Relaxed structures: RuNiAl2

Biaxial strain was applied to RuNiAl2 in the (001) plane. Positive strain is tensile. The atoms and the rest of the lattice relaxed, so that the only stress is the imposed one.

RuNiAl2 (P4/mmm), -3% biaxial strain in the (001) plane, relaxed in PBE (Quantum ESPRESSO):
{"group": "P4/mmm", "cell": {"a": 2.912, "c": 5.874}, "sites": [["Al", "2g", 0, 0, 0.2472], ["Ni", "1c", 0.5, 0.5, 0], ["Ru", "1d", 0.5, 0.5, 0.5]]}

RuNiAl2 (P4/mmm), -1.5% biaxial strain in the (001) plane, relaxed in PBE (Quantum ESPRESSO):
{"group": "P4/mmm", "cell": {"a": 2.957, "c": 5.795}, "sites": [["Al", "2g", 0, 0, 0.2487], ["Ni", "1c", 0.5, 0.5, 0], ["Ru", "1d", 0.5, 0.5, 0.5]]}

RuNiAl2 (P4/mmm), +1.5% biaxial strain in the (001) plane, relaxed in PBE (Quantum ESPRESSO):
{"group": "P4/mmm", "cell": {"a": 3.047, "c": 5.667}, "sites": [["Al", "2g", 0, 0, 0.2514], ["Ni", "1c", 0.5, 0.5, 0], ["Ru", "1d", 0.5, 0.5, 0.5]]}

RuNiAl2 (P4/mmm), +3% biaxial strain in the (001) plane, relaxed in PBE (Quantum ESPRESSO):
{"group": "P4/mmm", "cell": {"a": 3.092, "c": 5.615}, "sites": [["Al", "2g", 0, 0, 0.252], ["Ni", "1c", 0.5, 0.5, 0], ["Ru", "1d", 0.5, 0.5, 0.5]]}

RuNiAl2 (P4/mmm), +3% biaxial strain in the (001) plane, other dimensions held, relaxed in PBE (Quantum ESPRESSO):
{"group": "P4/mmm", "cell": {"a": 3.092, "c": 5.727}, "sites": [["Al", "2g", 0, 0, 0.2532], ["Ni", "1c", 0.5, 0.5, 0], ["Ru", "1d", 0.5, 0.5, 0.5]]}
